Relaxed structures: AgZn2InSe4

In AgZn2InSe4, one In atom in 4 was replaced by Mg, Cd or Sn. All runs used one cell of 32 atoms, in which the atoms and the lattice relaxed.

Mg substituting for In in AgZn2InSe4 (P1), 1 in 4, relaxed in PBE:
32
Lattice="7.018 -6.1838 0.0404 5.7824 2.0609 7.215 -1.2197 -8.2278 7.1575" pbc="T T T"
Se 0.709 -2.056 1.432
Zn 3.219 -2.057 1.782
Se 3.727 -4.11 3.102
Ag 6.273 -4.141 3.64
Ag 6.237 -8.301 3.752
Se 7.222 -10.299 5.045
Se 7.214 -6.191 4.954
Se 7.202 -2.08 4.955
Zn 2.612 -4.124 5.327
Zn 2.613 -8.258 5.377
Zn 9.648 -6.189 5.395
Se 3.227 -10.284 6.729
Se 3.219 -6.173 6.73
Se 3.207 -2.061 6.736
Se 10.223 -4.119 6.775
Mg 5.815 -10.288 7.145
In -1.149 -8.196 7.109
In 5.842 -2.051 7.142
In 5.859 -6.208 7.161
Se 6.527 -12.31 8.574
Se 6.515 -8.276 8.588
Se 6.504 -4.117 8.636
Zn 8.957 -8.225 9.049
Zn 1.954 -6.176 8.996
Zn 9.003 -4.114 9.045
Se 9.49 -10.29 10.332
Se 2.496 -8.235 10.276
Se 9.495 -6.171 10.344
Ag 5.046 -8.237 10.823
Ag 5 -4.043 10.909
Se 5.966 -6.156 12.11
Zn 8.411 -10.245 12.585

Cd substituting for In in AgZn2InSe4 (P1), 1 in 4, relaxed in PBE:
32
Lattice="7.0296 -6.1989 0.0396 5.7915 2.0665 7.2312 -1.2228 -8.248 7.174" pbc="T T T"
Se 0.71 -2.068 1.418
Zn 3.22 -2.065 1.791
Se 3.738 -4.121 3.105
Ag 6.251 -8.294 3.728
Ag 6.27 -4.181 3.685
Se 0.228 -4.126 4.926
Se 7.234 -6.224 4.982
Se 7.202 -2.091 4.954
Zn 2.626 -4.135 5.34
Zn 2.613 -8.266 5.386
Zn 9.672 -6.207 5.412
Se 3.178 -10.31 6.73
Se 3.228 -6.185 6.749
Se 10.242 -4.127 6.787
Se 3.212 -2.069 6.755
Cd 5.835 -10.313 7.147
In -1.151 -8.217 7.126
In 5.851 -2.058 7.147
In 5.872 -6.218 7.184
Se 6.544 -12.391 8.646
Se 6.524 -4.118 8.641
Se 6.53 -8.247 8.664
Zn 1.966 -6.2 9.021
Zn 8.979 -8.237 9.074
Zn 9.024 -4.121 9.061
Se 2.502 -8.265 10.306
Se 9.495 -10.316 10.351
Se 9.512 -6.176 10.37
Ag 5.04 -8.236 10.893
Ag 4.997 -4.07 10.893
Se 5.973 -6.144 12.144
Zn 8.408 -10.277 12.604

Sn substituting for In in AgZn2InSe4 (P1), 1 in 4, spin-polarized, relaxed in PBE:
32
Lattice="7.0571 -6.2783 0.0512 5.8267 2.0934 7.1901 -1.2304 -8.3704 7.1375" pbc="T T T"
Se 0.68 -2.103 1.44
Zn 3.177 -2.092 1.834
Se 3.72 -4.181 3.096
Ag 6.259 -4.21 3.636
Ag 6.245 -8.371 3.75
Se 7.283 -6.266 4.939
Se 0.273 -4.173 4.887
Se 7.224 -2.122 4.919
Zn 2.566 -8.363 5.338
Zn 9.695 -6.276 5.406
Zn 2.692 -4.19 5.369
Se 3.084 -10.466 6.678
Se 3.268 -6.289 6.717
Se 3.259 -2.091 6.722
Se 10.294 -4.182 6.767
Sn 5.876 -10.465 7.12
In 5.932 -6.254 7.115
In 5.915 -2.095 7.119
Se 6.621 -12.613 8.614
Se 6.615 -8.32 8.625
Se 6.554 -4.174 8.625
Zn 9.105 -8.358 9.043
Zn 2.06 -6.296 8.99
Zn 9.058 -4.184 9.029
Se 9.539 -10.464 10.306
Se 2.51 -8.393 10.253
Se 9.552 -6.263 10.319
Ag 5.053 -8.379 10.812
Ag 5.007 -4.127 10.849
Se 5.988 -6.253 12.055
Zn 8.396 -10.476 12.527
In 4.668 -6.302 14.249
